Orthorhombic NaLiTa2S6 from first principles

NaLiTa2S6 was built from NaLiTa2O6 (Cmmm; itself made from LiTaO3 by substitution) by replacing O by S.

VASP relaxed the cell in r2SCAN, with PBE PAW potentials (Li_sv, Na_pv, S, Ta_pv), a 520 eV cutoff, Gaussian smearing of 0.1 eV. A copy was also relaxed with PBEsol (VASP), the machine-learned potential MACE-MPA-0 and TPSS (VASP).

Computing times, on virtual CPUs of a shared Intel Xeon server
Method | k-points | One run
r2SCAN (VASP) | 5×5×7 | 4.6 min on 1 CPU
PBEsol (VASP) | 5×5×7 | 2.5 min on 1 CPU
TPSS (VASP) | 5×5×7 | 3.9 min on 16 CPUs
HSE03 (VASP) | 3×3×4 | 3.1 min on 12 CPUs
MACE-MPA-0 | n/a | under 1 s on 1 CPU
One run is the wall time to compute the 10-atom cell from scratch, at fixed geometry with those k-points, plus any analysis of its bands, orbitals and charges, which differs between methods.

A machine-learned potential finds that this structure, once disturbed, distorts and gains at least 74 meV per atom. The formation energy's elemental references include the S8 molecule. The density of states is a broadened average over interpolated bands, and can be 20% or more from the value at the Fermi level itself.

The crystal is orthorhombic (Cmmm). Its primitive cell in POSCAR format:
NaLiTa2S6
1.0
4.5775 -4.5935 0
4.5775 4.5935 0
0 0 4.8338
Li S Na Ta
1 6 1 2
Direct
0.5 0.5 0.5
0 0.5 0.5
0.834 0.166 0
0.6616 0.6616 0
0.5 0 0.5
0.3384 0.3384 0
0.166 0.834 0
0 0 0.5
0 0.5 0
0.5 0 0

Property | r2SCAN | PBEsol | MACE-MPA-0 | TPSS
Formation energy (eV/atom) | −1.064 | −0.931 | −0.859 | −0.894
Volume per atom (Å³) | 20.33 | 19.65 | 20.84 | 20.44
Bulk modulus (GPa) | n/a | n/a | 71 | n/a
Density of states at E_F (states/eV per atom) | 0.15 | 0.18 | n/a | 0.18

It has no band gap in r2SCAN, and the states at the Fermi level are mainly S p and Ta d.

At 0 K, MACE-MPA-0 finds it unstable, with imaginary vibration at the zone centre (down to 183i cm⁻¹).